Relaxed structures: LiFeAs

In LiFeAs, one As atom in 8 was replaced by Zn or Sn. All runs used one cell of 24 atoms, in which the atoms and the lattice relaxed.

Sn substituting for As in LiFeAs (P4/nmm), 1 in 8, spin-polarized, relaxed in PBEsol (GPAW) (doubtful):
{"group": "I4mm", "cell": {"a": 7.459, "c": 12.576}, "sites": [["As", "2a", 0, 0, 0.6475], ["As", "4b", 0, 0.5, 0.1365], ["As", "8c", 0.2481, 0.2481, 0.8662], ["Fe", "8d", 0, 0.2458, 0.2509], ["Fe", "8d", 0, 0.2557, 0.7534], ["Li", "2a", 0, 0, 0.4201], ["Li", "2a", 0, 0, 0.9001], ["Li", "4b", 0, 0.5, 0.4214], ["Li", "8c", 0.2372, 0.2372, 0.5812], ["Sn", "2a", 0, 0, 0.1095]]}
